Relaxed structures: C14H18Au2Cl4N2

In C14H18Au2Cl4N2, every Au atom was replaced by Cu or Ag. Each began in the structure of C14H18Au2Cl4N2, and the atoms and the lattice relaxed within its symmetry.

C14H18Cu2Cl4N2 (C2/m), unstable to distortion according to a learned potential, relaxed in rVV10 (our DFT code):
{"group": "C2/m", "cell": {"a": 17.283, "b": 6.607, "c": 8.057, "beta": 110.97}, "sites": [["C", "4i", 0.0728, 0.5, 0.9172], ["C", "4i", 0.138, 0.5, 0.8355], ["C", "4i", 0.156, 0.5, 0.3884], ["C", "4i", 0.1777, 0.5, 0.5856], ["C", "4i", 0.2162, 0, 0.1213], ["C", "4i", 0.2209, 0.5, 0.9481], ["C", "4i", 0.2387, 0, 0.3052], ["Cl", "4i", 0.0125, 0, 0.2355], ["Cl", "4i", 0.1352, 0, 0.6271], ["Cu", "2c", 0, 0, 0.5], ["Cu", "2d", 0, 0.5, 0.5], ["H", "4i", 0.0108, 0.5, 0.8159], ["H", "4i", 0.089, 0.5, 0.3188], ["H", "4i", 0.1513, 0, 0.0333], ["H", "4i", 0.192, 0, 0.3671], ["H", "4i", 0.2354, 0.5, 0.0911], ["H", "8j", 0.0786, 0.3649, 0.0003], ["H", "8j", 0.1817, 0.3655, 0.3466], ["N", "4i", 0.1159, 0.5, 0.6545]]}

C14H18Cu2Cl4N2 (C2/m), unstable to distortion according to a learned potential, relaxed in r2SCAN+D3(BJ) (our DFT code):
{"group": "C2/m", "cell": {"a": 17.242, "b": 6.608, "c": 8.025, "beta": 110.84}, "sites": [["C", "4i", 0.0714, 0.5, 0.9159], ["C", "4i", 0.1365, 0.5, 0.8345], ["C", "4i", 0.155, 0.5, 0.39], ["C", "4i", 0.1763, 0.5, 0.5864], ["C", "4i", 0.2183, 0, 0.1215], ["C", "4i", 0.2188, 0.5, 0.9473], ["C", "4i", 0.2405, 0, 0.3048], ["Cl", "4i", 0.0139, 0, 0.241], ["Cl", "4i", 0.1332, 0, 0.6282], ["Cu", "2c", 0, 0, 0.5], ["Cu", "2d", 0, 0.5, 0.5], ["H", "4i", 0.0099, 0.5, 0.8148], ["H", "4i", 0.0884, 0.5, 0.321], ["H", "4i", 0.1538, 0, 0.0335], ["H", "4i", 0.194, 0, 0.3668], ["H", "4i", 0.2326, 0.5, 0.0897], ["H", "8j", 0.0772, 0.366, 0.9988], ["H", "8j", 0.1807, 0.3665, 0.3486], ["N", "4i", 0.1146, 0.5, 0.6544]]}

C14H18Ag2Cl4N2 (C2/m), relaxed in rVV10 (our DFT code):
{"group": "C2/m", "cell": {"a": 17.752, "b": 6.602, "c": 8.009, "beta": 108.96}, "sites": [["Ag", "2c", 0, 0, 0.5], ["Ag", "2d", 0, 0.5, 0.5], ["C", "4i", 0.0759, 0.5, 0.9264], ["C", "4i", 0.1415, 0.5, 0.8468], ["C", "4i", 0.1614, 0.5, 0.3982], ["C", "4i", 0.1825, 0.5, 0.5953], ["C", "4i", 0.2179, 0, 0.1155], ["C", "4i", 0.2207, 0.5, 0.9569], ["C", "4i", 0.2374, 0, 0.2985], ["Cl", "4i", 0.0162, 0, 0.218], ["Cl", "4i", 0.1386, 0, 0.6319], ["H", "4i", 0.0172, 0.5, 0.8244], ["H", "4i", 0.0967, 0.5, 0.333], ["H", "4i", 0.1558, 0, 0.0299], ["H", "4i", 0.1913, 0, 0.361], ["H", "4i", 0.2337, 0.5, 0.0993], ["H", "8j", 0.0796, 0.3649, 0.0089], ["H", "8j", 0.186, 0.3655, 0.3538], ["N", "4i", 0.1231, 0.5, 0.668]]}

C14H18Cu2Cl4N2 (C2/m), held on the lattice of C14H18Au2Cl4N2, relaxed in HSE06+D3 (VASP):
{"group": "C2/m", "cell": {"a": 17.62, "b": 6.797, "c": 8.144, "beta": 110.05}, "sites": [["C", "4i", 0.0737, 0.5, 0.9085], ["C", "4i", 0.1361, 0.5, 0.8236], ["C", "4i", 0.1499, 0.5, 0.3817], ["C", "4i", 0.1722, 0.5, 0.5751], ["C", "4i", 0.2167, 0.5, 0.9297], ["C", "4i", 0.2235, 0, 0.1437], ["C", "4i", 0.2464, 0, 0.3237], ["Cl", "4i", 0.0197, 0, 0.2524], ["Cl", "4i", 0.1287, 0, 0.6355], ["Cu", "2c", 0, 0, 0.5], ["Cu", "2d", 0, 0.5, 0.5], ["H", "4i", 0.0133, 0.5, 0.8125], ["H", "4i", 0.0849, 0.5, 0.3172], ["H", "4i", 0.1603, 0, 0.0615], ["H", "4i", 0.2019, 0, 0.3883], ["H", "4i", 0.2318, 0.5, 0.0701], ["H", "8j", 0.0796, 0.3695, 0.99], ["H", "8j", 0.1742, 0.37, 0.3388], ["N", "4i", 0.1137, 0.5, 0.6473]]}

C14H18Cu2Cl4N2 (C2/m), held on the lattice of C14H18Au2Cl4N2, relaxed in rVV10 (our DFT code):
{"group": "C2/m", "cell": {"a": 17.625, "b": 6.607, "c": 8.062, "beta": 109.44}, "sites": [["C", "4i", 0.0723, 0.5, 0.9121], ["C", "4i", 0.1355, 0.5, 0.8259], ["C", "4i", 0.1511, 0.5, 0.3763], ["C", "4i", 0.1728, 0.5, 0.5722], ["C", "4i", 0.2162, 0.5, 0.9325], ["C", "4i", 0.2232, 0, 0.1425], ["C", "4i", 0.2457, 0, 0.3251], ["Cl", "4i", 0.0206, 0, 0.2435], ["Cl", "4i", 0.1308, 0, 0.6382], ["Cu", "2c", 0, 0, 0.5], ["Cu", "2d", 0, 0.5, 0.5], ["H", "4i", 0.0121, 0.5, 0.8146], ["H", "4i", 0.086, 0.5, 0.3114], ["H", "4i", 0.16, 0, 0.0597], ["H", "4i", 0.2008, 0, 0.3909], ["H", "4i", 0.231, 0.5, 0.0749], ["H", "8j", 0.0779, 0.3648, 0.9948], ["H", "8j", 0.1759, 0.3654, 0.3327], ["N", "4i", 0.1133, 0.5, 0.6462]]}

C14H18Cu2Cl4N2 (C2/m), held on the lattice of C14H18Au2Cl4N2, relaxed in r2SCAN+D3(BJ) (our DFT code):
{"group": "C2/m", "cell": {"a": 17.563, "b": 6.613, "c": 8.042, "beta": 109.45}, "sites": [["C", "4i", 0.0715, 0.5, 0.9105], ["C", "4i", 0.1344, 0.5, 0.8245], ["C", "4i", 0.1499, 0.5, 0.3775], ["C", "4i", 0.1716, 0.5, 0.5725], ["C", "4i", 0.2149, 0.5, 0.931], ["C", "4i", 0.2247, 0, 0.1435], ["C", "4i", 0.2472, 0, 0.3254], ["Cl", "4i", 0.0222, 0, 0.25], ["Cl", "4i", 0.1289, 0, 0.6398], ["Cu", "2c", 0, 0, 0.5], ["Cu", "2d", 0, 0.5, 0.5], ["H", "4i", 0.0116, 0.5, 0.8135], ["H", "4i", 0.0851, 0.5, 0.3135], ["H", "4i", 0.1617, 0, 0.061], ["H", "4i", 0.2025, 0, 0.3914], ["H", "4i", 0.2293, 0.5, 0.0727], ["H", "8j", 0.0772, 0.366, 0.993], ["H", "8j", 0.1746, 0.3665, 0.3341], ["N", "4i", 0.1123, 0.5, 0.6458]]}
